KLiSn2Br6 (R3)

KLiSn2Br6 was built from NaLiSn2Br6 (R3) by replacing Na by K.

The geometry is from r2SCAN (our DFT code, 500 eV cutoff) under symmetry constraints. Single-point runs followed with the hybrid HSE06 (VASP). Values from PBEsol (our DFT code) follow a separate relaxation.

Computing times, on virtual CPUs of a shared AMD EPYC server
Method | k-points | One run
r2SCAN (our DFT code) | 4×4×4 | 60 s on 1 CPU
PBEsol (our DFT code) | 4×4×4 | 35 s on 1 CPU
r2SCAN+D3(BJ)-ATM (our DFT code) | 4×4×4 | 31 s on 1 CPU
mTASK (VASP) | 4×4×4 | not given
DD-RSH-CAM (our DFT code) | 3×3×3 | 90 s on 2 CPUs
HSE06 (VASP) | 3×3×3 | not given
One run is the wall time to compute the 10-atom cell from scratch, at fixed geometry with those k-points, plus any analysis of its bands, orbitals and charges, which differs between methods. One run of DD-RSH-CAM (our DFT code) leaves out the run for its permittivity.

A machine-learned potential finds that this structure, once disturbed, distorts and gains at least 5 meV per atom. The formation energy's elemental references include the Br2 molecule.

data_KLiSn2Br6
_symmetry_space_group_name_H-M 'R3'
_symmetry_Int_Tables_number 146
_cell_length_a 7.723
_cell_length_b 7.723
_cell_length_c 20.348
_cell_angle_alpha 90
_cell_angle_beta 90
_cell_angle_gamma 120
loop_
_atom_site_label
_atom_site_fract_x
_atom_site_fract_y
_atom_site_fract_z
Li1 0 0 0.496
K1 0 0 0.0141
Br1 0.3901 0.0102 0.2307
Br2 0.0443 0.6379 0.0651
Sn1 0 0 0.3116
Sn2 0 0 0.8204

At 0 K, r2SCAN finds no imaginary vibration at the zone centre, though PBEsol finds almost no stiffness against one strain.

Property | r2SCAN | HSE06 | PBEsol
Band gap (eV) | 2.78 | 3.18 | 1.78
Formation energy (eV/atom) | −1.323 | n/a | −1.230
Volume per atom (Å³) | 35.04 | n/a | 32.41
Mean static permittivity | 13.5 | n/a | 38.4
Harmonic-mean electron mass (m_e) | 0.745 | n/a | 0.576
Harmonic-mean hole mass (m_e) | 0.71 | n/a | 0.43

In r2SCAN the valence edge is mainly Br p and Sn s; the conduction edge is mainly Sn p. mTASK in the program VASP disagrees on the harmonic-mean electron mass, giving 0.958 m_e. The hybrid DD-RSH-CAM in our DFT code disagrees on the band gap, giving 4.02 eV.